Computed properties of RbK2TlI4 (P2/m)

RbK2TlI4 was modelled from RbK2TlCl4 (P2/m) by replacing Cl by I.

How was it computed?
We optimised the atoms and lattice with plane-wave r2SCAN in our DFT code, keeping the symmetry. For comparison we relaxed it with the hybrid HSE06 (our DFT code) and PBEsol (our DFT code).

Computing times, on virtual CPUs of a shared AMD EPYC server
Method | k-points | One run
r2SCAN (our DFT code) | 3×5×3 | 66 s on 1 CPU
PBEsol (our DFT code) | 3×5×3 | 40 s on 1 CPU
rSCAN (GPAW) | 3×5×3 | not given
DD-RSH-CAM (VASP) | 2×3×2 | not given
HSE06 (our DFT code) | 2×4×2 | 96 s on 1 CPU
One run is the wall time to compute the 8-atom cell from scratch, at fixed geometry with those k-points, plus any analysis of its bands, orbitals and charges, which differs between methods. One run of DD-RSH-CAM (VASP) leaves out the run for its permittivity. Semilocal runs correct the energies, forces and stresses of HSE06 (our DFT code) for a coarse k-mesh, and a single run's time leaves them out.

Spin-orbit coupling is left out of the properties listed below, though the crystal holds I and Tl. The formation energy's elemental references include the I2 molecule. The HSE06 k-mesh is coarse, which can put its gap about 0.05 eV off.

Where are the atoms?
The crystal is monoclinic (P2/m). Its primitive cell in POSCAR format:
RbK2TlI4
1.0
8.7595 0 -0.0016
0 5.0583 0
-2.9162 0 8.2912
I K Rb Tl
4 2 1 1
Direct
0.254 0 0.7461
0.746 0 0.2539
0.2583 0.5 0.2579
0.7417 0.5 0.7421
0 0.5 0.5
0.5 0 0.5
0 0 0
0.5 0.5 0

What does the calculation predict?
Property | Method and value
Band gap (eV) | r2SCAN gives 3.92, HSE06 gives 4.29, PBEsol gives 3.35
Formation energy (eV/atom) | r2SCAN gives −1.591, HSE06 gives −1.474, PBEsol gives −1.407
Volume per atom (Å³) | r2SCAN gives 45.92, HSE06 gives 46.92, PBEsol gives 43.80
Bulk modulus (GPa) | HSE06 gives 11, PBEsol gives 13
Mean electronic permittivity | r2SCAN gives 3.16, PBEsol gives 3.49

In r2SCAN the gap is nearly direct; the valence edge is mainly I p. The hybrid DD-RSH-CAM in the program VASP disagrees on the band gap, giving 5.47 eV.

What is known of its stability?
At 0 K, r2SCAN finds a vibration that is very soft or unstable, though local-orbital vdW-DF-cx in the program SIESTA finds no imaginary vibration at the zone centre.